AlAgO3 (Pm-3m)

AlAgO3 was derived from LaAgO3 (R3c) by relaxing it anew from a structure of space group Pm-3m, then replacing La by Al.

The geometry is from PBEsol (VASP, 520 eV cutoff) under symmetry constraints. Values from the machine-learned potential MACE-MPA-0 follow a separate relaxation.

Computing times, on virtual CPUs of a shared server
Method | k-points | One run
PBEsol (VASP) | 10×10×10 | 33 s on 1 CPU
LAK (VASP) | 10×10×10 | 2.1 min on 1 CPU
MACE-MPA-0 | n/a | under 1 s on 1 CPU
One run is the wall time to compute the 5-atom cell from scratch, at fixed geometry with those k-points, plus any analysis of its bands, orbitals and charges, which differs between methods.

A machine-learned potential finds that this structure, once disturbed, distorts and gains at least 1325 meV per atom. The density of states is a broadened average over interpolated bands, and can be 20% or more from the value at the Fermi level itself. PBEsol: This metal's shear constants change too much with the k-mesh or smearing to give.

data_AlAgO3
_symmetry_space_group_name_H-M 'Pm-3m'
_symmetry_Int_Tables_number 221
_cell_length_a 3.922
_cell_length_b 3.922
_cell_length_c 3.922
_cell_angle_alpha 90
_cell_angle_beta 90
_cell_angle_gamma 90
loop_
_atom_site_label
_atom_site_fract_x
_atom_site_fract_y
_atom_site_fract_z
O1 0 0 0.5
Ag1 0 0 0
Al1 0.5 0.5 0.5

Formation energy (eV/atom): PBEsol gives −0.030, MACE-MPA-0 gives 0.015
Volume per atom (Å³): PBEsol gives 12.07, MACE-MPA-0 gives 12.93
Bulk modulus (GPa): PBEsol gives 158
Density of states at E_F (states/eV per atom): PBEsol gives 0.23
Highest phonon at Γ (cm⁻¹): PBEsol gives 775, MACE-MPA-0 gives 666

It has no band gap in PBEsol, and the states at the Fermi level are mainly O p and Ag d. In GPAW, PBEsol gives a formation energy of 0.016 eV/atom.

At 0 K, PBEsol finds it unstable, with imaginary vibration at the zone centre (down to 328i cm⁻¹).